Orthorhombic HfZr2Ru3Ge2Si from first principles

This crystal was built from Hf3Ru3Ge2Si (P-62m) by replacing 66.7% of the Hf by Zr in an ordered pattern.

Our DFT code relaxed the cell in r2SCAN, with our DFT code's soft PAW datasets, plane waves to 500 eV, Gaussian smearing of 0.1 eV. A copy was also relaxed with the hybrid HSE06 (our DFT code), the machine-learned potential MACE-MPA-0 and the hybrid HISS (our DFT code).

Computing times, on virtual CPUs of a shared Intel Xeon server
Method | k-points | One run
r2SCAN (our DFT code) | 5×5×9 | 2.7 min on 1 CPU
r2SCAN (VASP) | 5×5×9 | not given
MVS (VASP) | 5×5×9 | not given
HSE06 (our DFT code) | 5×5×9 | 3.9 min on 6 CPUs
HISS (our DFT code) | 5×5×9 | 3.3 min on 8 CPUs
MACE-MPA-0 | n/a | 1 s on 1 CPU
One run is the wall time to compute the 9-atom cell from scratch, at fixed geometry with those k-points, plus any analysis of its bands, orbitals and charges, which differs between methods.

A machine-learned potential finds that this structure, once disturbed, distorts and gains at least 7 meV per atom. HSE06 tends to make a metal's bands too wide and its moments too large, so a GGA is often nearer to measurement. HISS tends to make a metal's bands too wide and its moments too large, so a GGA is often nearer to measurement. HISS is a doubly range-separated hybrid on PBE, with exact exchange only at middle range. The density of states is a broadened average over interpolated bands, and can be 20% or more from the value at the Fermi level itself.

The crystal is orthorhombic (Amm2). Its primitive cell in POSCAR format:
HfZr2Ru3Ge2Si
1.0
6.754 -0.0004 0
-3.3774 5.8498 0
0 0 3.6739
Si Ge Ru Hf Zr
1 2 3 1 2
Direct
0 0.9991 0
0.6682 0.3345 0.5
0.3318 0.6662 0.5
0 0.2406 0.5
0.2396 0.9988 0.5
0.7604 0.7592 0.5
0 0.5916 0
0.5905 0.0002 0
0.4095 0.4097 0

Property | Method and value
Formation energy (eV/atom) | r2SCAN gives −0.925, HSE06 gives −1.026, MACE-MPA-0 gives −0.865
Volume per atom (Å³) | r2SCAN gives 16.13, HSE06 gives 15.97, MACE-MPA-0 gives 16.28, HISS gives 15.82
Bulk modulus (GPa) | MACE-MPA-0 gives 210
Density of states within 0.4 eV of E_F (states/eV per atom) | r2SCAN gives 0.43, HSE06 gives 0.32, HISS gives 0.30

It has no band gap in r2SCAN, and the states at the Fermi level are mainly Ru d and Zr d. It has none in HSE06 or HISS either.

At 0 K, MACE-MPA-0 finds it unstable, with imaginary vibration in a supercell of 72 atoms (down to 83i cm⁻¹).